Tetragonal Pb2HfTiO6 from first principles

Pb2HfTiO6 was modelled from Pb2ZrTiO6 (Amm2; itself made from PbTiO3 by substitution) by replacing Zr by Hf, then relaxing it anew from a structure of space group P4mm.

We optimised the atoms and lattice with plane-wave PBEsol in our DFT code, keeping the symmetry. We then ran the hybrid HSE06 (our DFT code) on the result. For comparison we relaxed it with local-orbital PBE+U (SIESTA; U = 3.5 eV on Ti 3d).

Computing times, on virtual CPUs of a shared Intel Xeon (Granite Rapids) server
Method | k-points | One run
PBEsol (our DFT code) | 5×5×6 | 1.7 min on 1 CPU
PBE+U (SIESTA) | 5×5×6 | not given
SCAN (VASP) | 5×5×6 | not given
HSE06 (our DFT code) | 3×3×3 | 3.7 min on 1 CPU
One run is the wall time to compute the 10-atom cell from scratch, at fixed geometry with those k-points, plus any analysis of its bands, orbitals and charges, which differs between methods.

The HSE06 k-mesh misses a band edge, which was reached by a step of 0.38 eV along the PBEsol bands. Spin-orbit coupling is left out of the properties listed below, though the crystal holds Pb.

data_Pb2HfTiO6
_symmetry_space_group_name_H-M 'P4mm'
_symmetry_Int_Tables_number 99
_cell_length_a 5.628
_cell_length_b 5.628
_cell_length_c 4.221
_cell_angle_alpha 90
_cell_angle_beta 90
_cell_angle_gamma 90
loop_
_atom_site_label
_atom_site_fract_x
_atom_site_fract_y
_atom_site_fract_z
O1 0.2424 0.2424 0.6301
O2 0 0 0.1267
O3 0.5 0.5 0.0901
Ti1 0 0 0.5428
Hf1 0.5 0.5 0.5602
Pb1 0 0.5 0.9993

Property | Method and value
Band gap (eV) | PBEsol gives 2.42, HSE06 gives 3.76, PBE+U gives 2.53
Formation energy (eV/atom) | PBEsol gives −2.474
Volume per atom (Å³) | PBEsol gives 13.37, PBE+U gives 13.87
Bulk modulus (GPa) | PBEsol gives 124
Harmonic-mean electron mass (m_e) | PBE+U gives 0.306
Harmonic-mean hole mass (m_e) | PBEsol gives 0.52, PBE+U gives 0.55

In PBEsol the gap is indirect; the valence edge is mainly O p and Pb s.

At 0 K, PBEsol finds no imaginary vibration at the zone centre.